Relaxed structures: Rb3TaO8

In Rb3TaO8, one O atom in 16 (site 1 of 2) was replaced by N or F. All runs used one cell of 24 atoms, in which the atoms and the lattice relaxed.

Rb3TaO8 (I-42m), relaxed in LDA (VASP):
{"group": "I-42m", "cell": {"a": 6.938, "c": 7.661}, "sites": [["O", "8i", 0.1377, 0.1377, 0.1918], ["O", "8i", 0.2083, 0.2083, 0.0204], ["Rb", "2b", 0, 0, 0.5], ["Rb", "4d", 0, 0.5, 0.25], ["Ta", "2a", 0, 0, 0]]}

N substituting for O (site 1 of 2) in Rb3TaO8 (I-42m), 1 in 16, spin-polarized, relaxed in LDA (VASP):
24
Lattice="-0.0786 -6.9566 -0.0094 -6.9566 -0.0786 -0.0094 -0.0109 -0.0109 -7.6948" pbc="T T T"
Rb -3.512 -3.512 -7.679
Ta -0.045 -0.045 -7.659
O -1.537 -5.535 -7.528
O -5.535 -1.537 -7.528
O -1.111 -6.06 -6.206
O -6.06 -1.111 -6.206
Rb -0.052 -3.56 -5.875
Rb -3.56 -0.052 -5.875
O -4.466 -4.466 -5.281
O -2.546 -2.546 -5.299
O -4.952 -4.952 -3.964
O -2.056 -2.056 -3.986
Ta -3.501 -3.501 -3.827
Rb -0.005 -0.005 -3.846
O -2.053 -4.942 -3.672
O -4.942 -2.053 -3.672
O -2.538 -4.451 -2.356
O -4.451 -2.538 -2.356
Rb -3.513 -6.982 -2.078
Rb -6.982 -3.513 -2.078
O -0.963 -0.963 -1.459
O -6.052 -6.052 -1.418
N -5.597 -5.597 -0.21
O -1.5 -1.5 -0.183

F substituting for O (site 1 of 2) in Rb3TaO8 (I-42m), 1 in 16, spin-polarized, relaxed in LDA (VASP):
24
Lattice="-0.0112 -6.6487 -0.1737 -6.7021 -0.0128 -0.0386 -0.0368 -0.2034 -8.7226" pbc="T T T"
O -1.276 -5.45 -8.51
F -5.281 -5.438 -8.507
O -4.984 -1.333 -8.289
O -1.35 -1.628 -8.051
O -0.8 -6.027 -7.309
Rb -6.41 -3.442 -6.792
Rb -3.376 -6.796 -6.749
O -3.721 -4.198 -6.183
O -1.894 -2.245 -5.331
O -4.613 -4.752 -5.134
O -4.762 -1.867 -4.936
Rb -0.108 -6.627 -4.613
Ta -3.373 -3.276 -4.443
O -2.031 -1.856 -3.903
O -2.115 -4.74 -3.803
O -4.887 -2.331 -3.532
O -2.973 -4.219 -2.71
Rb -3.629 -0.159 -2.348
Rb -0.288 -3.455 -2.185
O -6.272 -6.121 -2.062
O -1.615 -0.988 -0.617
O -5.707 -1.912 -0.541
Ta -6.523 -0.047 -0.196
Rb -3.337 -3.357 -0.116
